Relaxed structures: Cs2KRhF6

In Cs2KRhF6, one K atom in 4 was replaced by Na, Rb or Ba. All runs used one cell of 40 atoms, in which the atoms and the lattice relaxed.

Na substituting for K in Cs2KRhF6 (Fm-3m), 1 in 4, relaxed in r2SCAN:
{"group": "Pm-3m", "cell": {"a": 8.991}, "sites": [["Cs", "8g", 0.2494, 0.2494, 0.2494], ["F", "6e", 0, 0, 0.2755], ["F", "6f", 0.2792, 0.5, 0.5], ["F", "12h", 0, 0.2205, 0.5], ["K", "3c", 0, 0.5, 0.5], ["Na", "1a", 0, 0, 0], ["Rh", "1b", 0.5, 0.5, 0.5], ["Rh", "3d", 0, 0, 0.5]]}

Na substituting for K in Cs2KRhF6 (Fm-3m), 1 in 4, relaxed in PBEsol:
{"group": "Pm-3m", "cell": {"a": 8.945}, "sites": [["Cs", "8g", 0.2493, 0.2493, 0.2493], ["F", "6e", 0, 0, 0.2755], ["F", "6f", 0.2788, 0.5, 0.5], ["F", "12h", 0, 0.2209, 0.5], ["K", "3c", 0, 0.5, 0.5], ["Na", "1a", 0, 0, 0], ["Rh", "1b", 0.5, 0.5, 0.5], ["Rh", "3d", 0, 0, 0.5]]}

Na substituting for K in Cs2KRhF6 (Fm-3m), 1 in 4, relaxed in r2SCAN+D3(BJ)-ATM:
{"group": "Pm-3m", "cell": {"a": 8.957}, "sites": [["Cs", "8g", 0.2494, 0.2494, 0.2494], ["F", "6e", 0, 0, 0.2748], ["F", "6f", 0.2787, 0.5, 0.5], ["F", "12h", 0, 0.221, 0.5], ["K", "3c", 0, 0.5, 0.5], ["Na", "1a", 0, 0, 0], ["Rh", "1b", 0.5, 0.5, 0.5], ["Rh", "3d", 0, 0, 0.5]]}

Rb substituting for K in Cs2KRhF6 (Fm-3m), 1 in 4, relaxed in r2SCAN:
{"group": "Pm-3m", "cell": {"a": 9.113}, "sites": [["Cs", "8g", 0.2504, 0.2504, 0.2504], ["F", "6e", 0, 0, 0.2834], ["F", "6f", 0.2813, 0.5, 0.5], ["F", "12h", 0, 0.2189, 0.5], ["K", "3c", 0, 0.5, 0.5], ["Rb", "1a", 0, 0, 0], ["Rh", "1b", 0.5, 0.5, 0.5], ["Rh", "3d", 0, 0, 0.5]]}

Rb substituting for K in Cs2KRhF6 (Fm-3m), 1 in 4, relaxed in PBEsol:
{"group": "Pm-3m", "cell": {"a": 9.063}, "sites": [["Cs", "8g", 0.2505, 0.2505, 0.2505], ["F", "6e", 0, 0, 0.2828], ["F", "6f", 0.2809, 0.5, 0.5], ["F", "12h", 0, 0.2193, 0.5], ["K", "3c", 0, 0.5, 0.5], ["Rb", "1a", 0, 0, 0], ["Rh", "1b", 0.5, 0.5, 0.5], ["Rh", "3d", 0, 0, 0.5]]}

Rb substituting for K in Cs2KRhF6 (Fm-3m), 1 in 4, relaxed in r2SCAN+D3(BJ)-ATM:
{"group": "Pm-3m", "cell": {"a": 9.079}, "sites": [["Cs", "8g", 0.2504, 0.2504, 0.2504], ["F", "6e", 0, 0, 0.2829], ["F", "6f", 0.2808, 0.5, 0.5], ["F", "12h", 0, 0.2194, 0.5], ["K", "3c", 0, 0.5, 0.5], ["Rb", "1a", 0, 0, 0], ["Rh", "1b", 0.5, 0.5, 0.5], ["Rh", "3d", 0, 0, 0.5]]}

Ba substituting for K in Cs2KRhF6 (Fm-3m), 1 in 4, spin-polarized, relaxed in r2SCAN:
{"group": "Pm-3m", "cell": {"a": 9.13}, "sites": [["Ba", "1a", 0, 0, 0], ["Cs", "8g", 0.2543, 0.2543, 0.2543], ["F", "6e", 0, 0, 0.2731], ["F", "6f", 0.2819, 0.5, 0.5], ["F", "12h", 0, 0.2208, 0.5], ["K", "3c", 0, 0.5, 0.5], ["Rh", "1b", 0.5, 0.5, 0.5], ["Rh", "3d", 0, 0, 0.5]]}

Ba substituting for K in Cs2KRhF6 (Fm-3m), 1 in 4, spin-polarized, relaxed in PBEsol:
{"group": "Pm-3m", "cell": {"a": 9.074}, "sites": [["Ba", "1a", 0, 0, 0], ["Cs", "8g", 0.2543, 0.2543, 0.2543], ["F", "6e", 0, 0, 0.2725], ["F", "6f", 0.2814, 0.5, 0.5], ["F", "12h", 0, 0.2212, 0.5], ["K", "3c", 0, 0.5, 0.5], ["Rh", "1b", 0.5, 0.5, 0.5], ["Rh", "3d", 0, 0, 0.5]]}

Ba substituting for K in Cs2KRhF6 (Fm-3m), 1 in 4, spin-polarized, relaxed in r2SCAN+D3(BJ)-ATM:
{"group": "Pm-3m", "cell": {"a": 9.1}, "sites": [["Ba", "1a", 0, 0, 0], ["Cs", "8g", 0.2542, 0.2542, 0.2542], ["F", "6e", 0, 0, 0.2729], ["F", "6f", 0.2814, 0.5, 0.5], ["F", "12h", 0, 0.2213, 0.5], ["K", "3c", 0, 0.5, 0.5], ["Rh", "1b", 0.5, 0.5, 0.5], ["Rh", "3d", 0, 0, 0.5]]}
